Relaxed structures: Zn3Ge3P4F4

In Zn3Ge3P4F4, every P atom was replaced by As or Sb. Each began in the structure of Zn3Ge3P4F4, and the atoms and the lattice relaxed within its symmetry.

Zn3Ge3As4F4 (Imm2), held on the lattice of Zn3Ge3P4F4, relaxed in PBE (VASP):
{"group": "Imm2", "cell": {"a": 7.596, "b": 7.706, "c": 9.188}, "sites": [["As", "4c", 0.2081, 0, 0.1445], ["As", "4c", 0.2304, 0.5, 0.1229], ["F", "4d", 0, 0.2746, 0.8698], ["F", "4d", 0, 0.3347, 0.3959], ["Ge", "2a", 0, 0, 0.4701], ["Ge", "4c", 0.2174, 0.5, 0.39], ["Zn", "2b", 0, 0.5, 0.747], ["Zn", "4d", 0, 0.2532, 0.0933]]}
